Relaxed structures: Ga5P2AsSb2

In Ga5P2AsSb2, one P atom in 6 (site 1 of 2) was replaced by C, Si or Ge. All runs used one cell of 30 atoms, in which the atoms and the lattice relaxed.

Ga5P2AsSb2 (C2), relaxed in r2SCAN (our DFT code):
{"group": "C2", "cell": {"a": 5.764, "b": 28.867, "c": 4.074, "beta": 134.96}, "sites": [["As", "2b", 0, 0.7457, 0.5], ["Ga", "2a", 0, 0.1974, 0], ["Ga", "2a", 0, 0.4055, 0], ["Ga", "2a", 0, 0.6072, 0], ["Ga", "2a", 0, 0.7941, 0], ["Ga", "2a", 0, 0.9959, 0], ["P", "2b", 0, 0.1523, 0.5], ["P", "2b", 0, 0.9506, 0.5], ["Sb", "2b", 0, 0.3497, 0.5], ["Sb", "2b", 0, 0.5515, 0.5]]}

Ga5P2AsSb2 (C2), relaxed in PBEsol (our DFT code):
{"group": "C2", "cell": {"a": 5.748, "b": 28.776, "c": 4.062, "beta": 134.95}, "sites": [["As", "2b", 0, 0.7456, 0.5], ["Ga", "2a", 0, 0.1973, 0], ["Ga", "2a", 0, 0.4057, 0], ["Ga", "2a", 0, 0.6073, 0], ["Ga", "2a", 0, 0.7941, 0], ["Ga", "2a", 0, 0.9958, 0], ["P", "2b", 0, 0.1523, 0.5], ["P", "2b", 0, 0.9507, 0.5], ["Sb", "2b", 0, 0.3498, 0.5], ["Sb", "2b", 0, 0.5515, 0.5]]}

Ga5P2AsSb2 (C2), relaxed in SG4 (VASP):
{"group": "C2", "cell": {"a": 5.738, "b": 28.723, "c": 4.055, "beta": 134.95}, "sites": [["As", "2b", 0, 0.7455, 0.5], ["Ga", "2a", 0, 0.1971, 0], ["Ga", "2a", 0, 0.4059, 0], ["Ga", "2a", 0, 0.6075, 0], ["Ga", "2a", 0, 0.794, 0], ["Ga", "2a", 0, 0.9957, 0], ["P", "2b", 0, 0.1523, 0.5], ["P", "2b", 0, 0.9507, 0.5], ["Sb", "2b", 0, 0.3498, 0.5], ["Sb", "2b", 0, 0.5515, 0.5]]}

Ga5P2AsSb2 (C2), relaxed in r2SCAN+D3(BJ)-ATM+SOC (our DFT code):
{"group": "C2", "cell": {"a": 5.74, "b": 28.756, "c": 4.057, "beta": 134.96}, "sites": [["As", "2b", 0, 0.7457, 0.5], ["Ga", "2a", 0, 0.1974, 0], ["Ga", "2a", 0, 0.4055, 0], ["Ga", "2a", 0, 0.6073, 0], ["Ga", "2a", 0, 0.794, 0], ["Ga", "2a", 0, 0.9958, 0], ["P", "2b", 0, 0.1524, 0.5], ["P", "2b", 0, 0.9507, 0.5], ["Sb", "2b", 0, 0.3497, 0.5], ["Sb", "2b", 0, 0.5515, 0.5]]}

Ga5P2AsSb2 (started in C2), relaxed in HSE06 (our DFT code):
{"group": "Imm2", "cell": {"a": 4.082, "b": 4.082, "c": 28.943}, "sites": [["As", "2b", 0, 0.5, 0.7542], ["Ga", "2a", 0, 0, 0.0041], ["Ga", "2a", 0, 0, 0.2058], ["Ga", "2a", 0, 0, 0.3929], ["Ga", "2a", 0, 0, 0.5945], ["Ga", "2a", 0, 0, 0.8026], ["P", "2b", 0, 0.5, 0.3477], ["P", "2b", 0, 0.5, 0.5493], ["Sb", "2b", 0, 0.5, 0.1502], ["Sb", "2b", 0, 0.5, 0.9485]]}

C substituting for P (site 1 of 2) in Ga5P2AsSb2 (C2), 1 in 6, relaxed in r2SCAN (our DFT code):
30
Lattice="4.0017 3.9995 0 8.0072 -4.0033 0 2.0009 1.9998 -14.489" pbc="T T T"
Ga 6.026 2.013 -14.403
Ga 10.007 1.997 -14.415
Ga 13.988 1.981 -14.403
P 4.002 1.999 -13.086
P 8.014 1.992 -13.077
P 12 2.003 -13.077
Ga 8.006 -0.003 -11.754
Ga 12.009 -0.001 -11.754
Ga 8.005 3.995 -11.754
Sb 6.008 -0.019 -10.118
Sb 10.004 0.014 -10.118
Sb 6.003 3.999 -10.105
Ga 10.03 -1.974 -8.446
Ga 5.982 1.969 -8.446
Ga 10.007 1.997 -8.416
As 8.034 -2.039 -7.056
As 7.978 2.034 -7.056
As 4.002 1.999 -7.024
Ga 8.006 -0.003 -5.688
Ga 3.745 0.006 -5.544
Ga 4.26 3.992 -5.544
C 2.001 -0.001 -4.451
P 10.068 -0.06 -4.415
P 5.944 0.055 -4.415
Ga 2.015 1.715 -3.333
Ga 5.99 2.283 -3.333
Ga 6.005 -2.002 -3.134
Sb 8.072 -2.023 -1.554
Sb 4.002 1.999 -1.595
Sb 7.94 2.018 -1.554

C substituting for P (site 1 of 2) in Ga5P2AsSb2 (C2), 1 in 6, relaxed in PBEsol (our DFT code):
30
Lattice="3.9855 3.9876 0 7.9752 -3.9918 0 1.9927 1.9938 -14.4568" pbc="T T T"
Ga 6.002 2.007 -14.371
Ga 9.967 1.991 -14.382
Ga 13.931 1.975 -14.371
P 3.986 1.993 -13.058
P 7.981 1.985 -13.048
P 11.952 1.997 -13.048
Ga 7.974 -0.003 -11.732
Ga 11.961 -0.002 -11.732
Ga 7.972 3.984 -11.732
Sb 5.984 -0.021 -10.096
Sb 9.963 0.016 -10.096
Sb 5.979 3.987 -10.081
Ga 9.99 -1.967 -8.428
Ga 5.957 1.961 -8.428
Ga 9.967 1.991 -8.397
As 8.001 -2.036 -7.035
As 3.986 1.993 -7.002
As 7.946 2.03 -7.035
Ga 7.974 -0.003 -5.672
Ga 3.729 0.006 -5.527
Ga 4.244 3.98 -5.527
P 10.031 -0.063 -4.403
C 1.993 -0.001 -4.442
P 5.917 0.057 -4.403
Ga 2.009 1.709 -3.333
Ga 5.964 2.277 -3.333
Ga 5.981 -1.997 -3.125
Sb 8.049 -2.016 -1.551
Sb 3.986 1.993 -1.594
Sb 7.898 2.011 -1.551

C substituting for P (site 1 of 2) in Ga5P2AsSb2 (C2), 1 in 6, relaxed in SG4 (VASP):
30
Lattice="3.9835 3.9734 0 7.9711 -3.9776 0 1.9917 1.9867 -14.4319" pbc="T T T"
Ga 9.961 1.984 -14.354
Ga 6 2.001 -14.345
Ga 13.923 1.967 -14.345
P 3.984 1.986 -13.042
P 7.978 1.978 -13.03
P 11.945 1.99 -13.03
Ga 7.97 -0.003 -11.719
Ga 3.984 3.975 -11.718
Ga 7.967 3.97 -11.718
Sb 5.981 -0.023 -10.083
Sb 9.958 0.017 -10.083
Sb 5.976 3.973 -10.066
Ga 9.985 -1.958 -8.406
Ga 5.954 1.952 -8.406
Ga 9.961 1.984 -8.374
As 7.997 -2.031 -7.018
As 3.984 1.986 -6.984
As 7.943 2.025 -7.018
Ga 7.97 -0.003 -5.651
Ga 3.724 0.007 -5.508
Ga 4.245 3.965 -5.508
P 10.028 -0.064 -4.394
C 1.992 -0.001 -4.434
P 5.911 0.058 -4.394
Ga 2.008 1.701 -3.33
Ga 5.96 2.271 -3.33
Ga 5.978 -1.99 -3.121
Sb 8.048 -2.008 -1.556
Sb 3.984 1.986 -1.601
Sb 7.892 2.003 -1.556

C substituting for P (site 1 of 2) in Ga5P2AsSb2 (C2), 1 in 6, relaxed in HSE06 (our DFT code):
30
Lattice="3.9893 4.0273 0 7.9784 -4.0272 0 1.9946 2.0137 -14.5146" pbc="T T T"
Ga 6.004 2.027 -14.429
Ga 9.973 2.014 -14.443
Ga 13.942 2.001 -14.429
P 3.989 2.014 -13.095
P 7.988 2.007 -13.09
P 11.958 2.021 -13.09
Ga 7.978 0 -11.774
Ga 11.967 0.004 -11.772
Ga 7.979 4.023 -11.772
Sb 5.988 -0.017 -10.123
Sb 9.969 0.017 -10.123
Sb 5.984 4.027 -10.108
Ga 9.994 -1.984 -8.475
Ga 5.962 1.984 -8.475
Ga 9.973 2.014 -8.447
As 8.004 -2.05 -7.067
As 7.953 2.05 -7.067
As 3.989 2.014 -7.034
Ga 7.978 0 -5.714
Ga 3.732 0.008 -5.567
Ga 4.246 4.02 -5.567
C 1.995 0 -4.459
P 10.032 -0.061 -4.421
P 5.924 0.061 -4.421
Ga 2.008 1.724 -3.36
Ga 5.97 2.304 -3.36
Ga 5.984 -2.014 -3.157
Sb 3.989 2.014 -1.577
Sb 8.049 -2.034 -1.54
Sb 7.908 2.034 -1.54

Si substituting for P (site 1 of 2) in Ga5P2AsSb2 (C2), 1 in 6, relaxed in r2SCAN (our DFT code):
30
Lattice="4.0752 4.0447 0 8.1521 -4.0465 0 2.0376 2.0223 -14.6022" pbc="T T T"
Ga 2.045 2.026 -14.471
Ga 6.106 2.018 -14.471
Ga 10.189 2.021 -14.448
P 4.075 2.022 -13.163
P 8.145 2.024 -13.16
P 12.234 2.018 -13.16
Ga 8.152 -0.001 -11.837
Ga 4.081 4.04 -11.841
Ga 8.145 4.049 -11.841
Sb 6.109 0.007 -10.229
Sb 10.194 -0.009 -10.229
Sb 6.113 4.044 -10.225
Ga 2.034 2.015 -8.559
Ga 6.117 2.029 -8.559
Ga 10.189 2.021 -8.583
As 8.135 -2.024 -7.191
As 4.075 2.022 -7.197
As 8.168 2.022 -7.191
Ga 8.152 -0.001 -5.753
Ga 4.068 0.003 -5.741
Ga 4.082 4.041 -5.741
P 6.124 -0.013 -4.456
P 10.179 0.011 -4.456
Si 2.038 0 -4.446
Ga 10.196 -2.014 -3.153
Ga 6.107 2.011 -3.153
Ga 6.114 -2.024 -3.148
Sb 8.16 -2.006 -1.513
Sb 4.075 2.022 -1.506
Sb 8.144 2.004 -1.513

Si substituting for P (site 1 of 2) in Ga5P2AsSb2 (C2), 1 in 6, relaxed in PBEsol (our DFT code):
30
Lattice="4.0635 4.0313 0 8.13 -4.0344 0 2.0317 2.0156 -14.5599" pbc="T T T"
Ga 2.04 2.02 -14.428
Ga 6.088 2.01 -14.428
Ga 10.161 2.014 -14.402
P 4.064 2.015 -13.127
P 8.121 2.017 -13.124
P 12.201 2.01 -13.124
Ga 8.129 -0.002 -11.807
Ga 4.07 4.026 -11.812
Ga 8.121 4.036 -11.812
Sb 6.091 0.008 -10.202
Sb 10.167 -0.012 -10.202
Sb 6.096 4.031 -10.198
Ga 10.161 2.014 -8.561
Ga 2.027 2.007 -8.533
Ga 6.101 2.023 -8.533
As 8.111 -2.02 -7.168
As 4.064 2.015 -7.173
As 8.147 2.016 -7.168
Ga 4.061 0.003 -5.721
Ga 8.129 -0.002 -5.732
Ga 4.067 4.028 -5.721
Si 2.032 -0.001 -4.431
P 6.107 -0.015 -4.442
P 10.151 0.011 -4.442
Ga 6.097 -2.018 -3.137
Ga 10.169 -2.004 -3.145
Ga 6.089 2 -3.145
Sb 8.138 -1.999 -1.509
Sb 4.064 2.015 -1.502
Sb 8.12 1.995 -1.509

Si substituting for P (site 1 of 2) in Ga5P2AsSb2 (C2), 1 in 6, relaxed in SG4 (VASP):
30
Lattice="4.0575 4.0212 0 8.1161 -4.0223 0 2.0288 2.0106 -14.5424" pbc="T T T"
Ga 2.037 2.015 -14.407
Ga 6.078 2.006 -14.407
Ga 10.145 2.01 -14.379
P 4.058 2.01 -13.113
P 8.107 2.013 -13.11
P 12.182 2.007 -13.11
Ga 8.116 -0.001 -11.799
Ga 4.064 4.016 -11.804
Ga 8.109 4.026 -11.804
Sb 6.081 0.01 -10.192
Sb 10.15 -0.012 -10.192
Sb 6.086 4.021 -10.188
Ga 2.023 2.001 -8.518
Ga 6.092 2.02 -8.518
Ga 10.145 2.01 -8.547
As 8.097 -2.014 -7.156
As 4.058 2.01 -7.162
As 8.134 2.012 -7.156
Ga 4.055 0.004 -5.709
Ga 8.116 -0.001 -5.721
Ga 4.061 4.017 -5.709
Si 2.029 0 -4.424
P 6.097 -0.015 -4.438
P 10.134 0.013 -4.438
Ga 6.087 -2.011 -3.139
Ga 10.152 -1.995 -3.145
Ga 6.08 1.993 -3.145
Sb 8.125 -1.992 -1.51
Sb 4.058 2.01 -1.502
Sb 8.107 1.99 -1.51

Si substituting for P (site 1 of 2) in Ga5P2AsSb2 (C2), 1 in 6, relaxed in HSE06 (our DFT code):
30
Lattice="4.0613 4.091 0 8.1231 -4.0914 0 2.0307 2.0455 -14.5871" pbc="T T T"
Ga 2.041 2.049 -14.465
Ga 6.082 2.042 -14.465
Ga 10.154 2.045 -14.445
P 4.061 2.045 -13.135
P 8.116 2.048 -13.136
P 12.191 2.043 -13.136
Ga 8.123 0 -11.833
Ga 4.066 4.088 -11.834
Ga 8.118 4.094 -11.834
Sb 6.088 0.006 -10.202
Sb 10.157 -0.007 -10.202
Sb 6.092 4.091 -10.2
Ga 2.025 2.039 -8.573
Ga 10.154 2.045 -8.593
Ga 6.097 2.052 -8.573
As 8.108 -2.044 -7.18
As 4.061 2.045 -7.188
As 8.138 2.044 -7.18
Ga 4.062 0.003 -5.755
Ga 8.123 0 -5.762
Ga 4.061 4.088 -5.755
Si 2.031 0 -4.434
P 6.103 -0.017 -4.441
P 10.143 0.016 -4.441
Ga 6.092 -2.046 -3.152
Ga 10.161 -2.033 -3.168
Ga 6.085 2.032 -3.168
Sb 8.131 -2.031 -1.482
Sb 4.061 2.045 -1.475
Sb 8.115 2.03 -1.482

Ge substituting for P (site 1 of 2) in Ga5P2AsSb2 (C2), 1 in 6, relaxed in r2SCAN (our DFT code):
30
Lattice="4.0761 4.0636 0 8.1654 -4.0769 0 2.038 2.0318 -14.5566" pbc="T T T"
Ga 2.049 2.037 -14.428
Ga 6.108 2.022 -14.428
Ga 10.199 2.023 -14.403
P 4.078 2.03 -13.116
P 8.151 2.028 -13.115
P 12.247 2.018 -13.115
Ga 8.161 -0.009 -11.801
Ga 4.082 4.059 -11.805
Ga 8.151 4.064 -11.805
Sb 6.115 0.003 -10.192
Sb 10.207 -0.021 -10.192
Sb 6.116 4.061 -10.189
Ga 10.199 2.023 -8.568
Ga 2.033 2.022 -8.542
Ga 6.124 2.038 -8.542
As 8.146 -2.039 -7.172
As 4.078 2.03 -7.178
As 8.176 2.021 -7.172
Ga 4.102 -0.003 -5.74
Ga 8.161 -0.009 -5.741
Ga 12.22 -0.015 -5.74
Ge 2.04 -0.002 -4.432
P 6.139 -0.027 -4.442
P 10.183 0.009 -4.442
Ga 6.123 -2.041 -3.136
Ga 10.207 -2.005 -3.13
Ga 6.114 1.988 -3.13
Sb 8.167 -2.024 -1.498
Sb 4.078 2.03 -1.49
Sb 8.155 2.006 -1.498

Ge substituting for P (site 1 of 2) in Ga5P2AsSb2 (C2), 1 in 6, relaxed in PBEsol (our DFT code):
30
Lattice="4.0627 4.053 0 8.1434 -4.071 0 2.0313 2.0265 -14.5077" pbc="T T T"
Ga 2.043 2.032 -14.379
Ga 6.089 2.015 -14.379
Ga 10.169 2.014 -14.351
P 4.066 2.023 -13.074
P 8.126 2.021 -13.072
P 12.212 2.008 -13.072
Ga 8.137 -0.012 -11.767
Ga 4.069 4.048 -11.771
Ga 8.125 4.052 -11.771
Sb 6.097 0.003 -10.159
Sb 10.178 -0.027 -10.159
Sb 6.097 4.05 -10.156
Ga 2.025 2.015 -8.514
Ga 6.106 2.032 -8.514
Ga 10.169 2.014 -8.544
As 8.122 -2.038 -7.145
As 4.066 2.023 -7.15
As 8.153 2.014 -7.145
Ga 4.095 -0.005 -5.719
Ga 8.137 -0.012 -5.719
Ga 12.179 -0.019 -5.719
Ge 2.034 -0.003 -4.414
P 6.122 -0.031 -4.425
P 10.153 0.007 -4.425
Ga 6.106 -2.039 -3.124
Ga 10.179 -2 -3.121
Ga 6.096 1.976 -3.121
Sb 8.145 -2.021 -1.492
Sb 4.066 2.023 -1.485
Sb 8.13 1.997 -1.492

Ge substituting for P (site 1 of 2) in Ga5P2AsSb2 (C2), 1 in 6, relaxed in SG4 (VASP):
30
Lattice="4.0615 4.0283 0 8.1267 -4.0318 0 2.0308 2.0142 -14.5492" pbc="T T T"
Ga 2.042 2.021 -14.408
Ga 6.082 2.006 -14.408
Ga 10.156 2.012 -14.377
P 4.062 2.014 -13.114
P 8.115 2.016 -13.111
P 12.198 2.008 -13.111
Ga 8.125 -0.002 -11.804
Ga 4.069 4.022 -11.809
Ga 8.116 4.034 -11.809
Sb 6.087 0.012 -10.199
Sb 10.164 -0.016 -10.199
Sb 6.093 4.028 -10.194
Ga 10.156 2.012 -8.563
Ga 2.023 2.001 -8.529
Ga 6.102 2.026 -8.529
As 8.104 -2.014 -7.167
As 4.062 2.014 -7.176
As 8.147 2.009 -7.167
Ga 4.086 0.002 -5.731
Ga 8.125 -0.002 -5.726
Ga 12.165 -0.006 -5.731
Ge 2.031 -0.001 -4.429
P 6.111 -0.021 -4.441
P 10.14 0.017 -4.441
Ga 6.095 -2.016 -3.14
Ga 10.163 -1.974 -3.126
Ga 6.088 1.969 -3.126
Sb 8.129 -1.994 -1.503
Sb 4.062 2.014 -1.49
Sb 8.122 1.989 -1.503

Ge substituting for P (site 1 of 2) in Ga5P2AsSb2 (C2), 1 in 6, relaxed in r2SCAN+D3(BJ)-ATM+SOC (our DFT code):
30
Lattice="4.0603 4.0418 0 8.129 -4.05 0 2.0302 2.0209 -14.5253" pbc="T T T"
Ga 2.04 2.026 -14.393
Ga 6.083 2.013 -14.393
Ga 10.156 2.015 -14.367
P 4.062 2.019 -13.089
P 8.117 2.02 -13.087
P 12.196 2.011 -13.087
Ga 8.126 -0.006 -11.776
Ga 4.067 4.036 -11.78
Ga 8.117 4.044 -11.78
Sb 6.089 0.006 -10.173
Sb 10.163 -0.017 -10.173
Sb 6.092 4.04 -10.17
Ga 2.024 2.01 -8.521
Ga 6.099 2.029 -8.521
Ga 10.156 2.015 -8.549
As 8.109 -2.024 -7.157
As 4.062 2.019 -7.165
As 8.144 2.013 -7.157
Ga 4.082 -0.001 -5.729
Ga 8.126 -0.006 -5.727
Ga 12.17 -0.01 -5.729
Ge 2.032 -0.001 -4.423
P 6.112 -0.023 -4.433
P 10.141 0.012 -4.433
Ga 6.096 -2.026 -3.132
Ga 10.164 -1.992 -3.123
Ga 6.089 1.981 -3.123
Sb 8.13 -2.008 -1.496
Sb 4.062 2.019 -1.486
Sb 8.122 1.997 -1.496

Ge substituting for P (site 1 of 2) in Ga5P2AsSb2 (C2), 1 in 6, relaxed in HSE06 (our DFT code):
30
Lattice="4.0731 4.0951 0 8.1434 -4.0924 0 2.0365 2.0475 -14.5891" pbc="T T T"
Ga 6.096 2.043 -14.462
Ga 2.049 2.053 -14.462
Ga 10.181 2.049 -14.439
P 4.073 2.048 -13.135
P 12.225 2.047 -13.137
P 8.137 2.052 -13.137
Ga 8.144 0.002 -11.832
Ga 4.078 4.091 -11.835
Ga 8.14 4.1 -11.835
Sb 6.103 0.01 -10.208
Sb 10.185 -0.007 -10.208
Sb 6.109 4.096 -10.207
Ga 2.029 2.037 -8.578
Ga 10.181 2.049 -8.602
Ga 6.116 2.059 -8.578
As 8.126 -2.04 -7.187
As 4.073 2.048 -7.199
As 8.162 2.044 -7.187
Ga 4.098 0.003 -5.771
Ga 8.144 0.002 -5.763
Ga 12.191 0 -5.771
Ge 2.036 0 -4.433
P 6.126 -0.022 -4.442
P 10.163 0.025 -4.442
Ga 6.108 -2.046 -3.149
Ga 10.186 -2.003 -3.146
Ga 6.103 2.007 -3.146
Sb 8.146 -2.028 -1.48
Sb 4.073 2.048 -1.469
Sb 8.143 2.031 -1.48
